Computed properties of Hg3ZnSSe3 (R3m)

This crystal was derived from Cd3ZnSSe3 (R3m; itself made from Cd3ZnSe4 by substitution) by replacing Cd by Hg.

PBE: plane-wave DFT (our DFT code), gave the structure
PET-OMat-S: machine-learned potential, relaxed for itself

Computing times, on virtual CPUs of a shared Intel Xeon (Granite Rapids) server
Method | k-points | One run
PBE (our DFT code) | 5×5×5 | 96 s on 1 CPU
revTPSS (VASP) | 5×5×5 | not given
PET-OMat-S | n/a | under 1 s on 1 CPU
One run is the wall time to compute the 8-atom cell from scratch, at fixed geometry with those k-points, plus any analysis of its bands, orbitals and charges, which differs between methods.

The formation energy's elemental references include the S8 molecule.

Property | PBE | PET-OMat-S
Formation energy (eV/atom) | −0.318 | −0.302
Volume per atom (Å³) | 27.76 | 27.90
Bulk modulus (GPa) | 47 | 46
Highest TO phonon at Γ (cm⁻¹) | 252 | 251

It has no band gap in PBE. The force field Stillinger-Weber disagrees on the highest TO phonon at Γ, giving 389 cm⁻¹.

At 0 K, PBE finds no imaginary vibration at the zone centre.

{"space_group": "R3m (No. 160, hexagonal axes)", "abc_angstrom": [8.576, 8.576, 10.46], "angles": [90, 90, 120], "sites": [["S", "3a", 0, 0, 0.7613], ["Zn", "3a", 0, 0, 0.9878], ["Se", "9b", 0.1562, 0.3125, 0.0788], ["Hg", "9b", 0.5017, 0.0035, 0.0048]]}

Zn has 1 S at 2.37 and 3 Se at 2.51 Å; Hg has 1 S at 2.62 and 3 Se at 2.68 to 2.72 Å.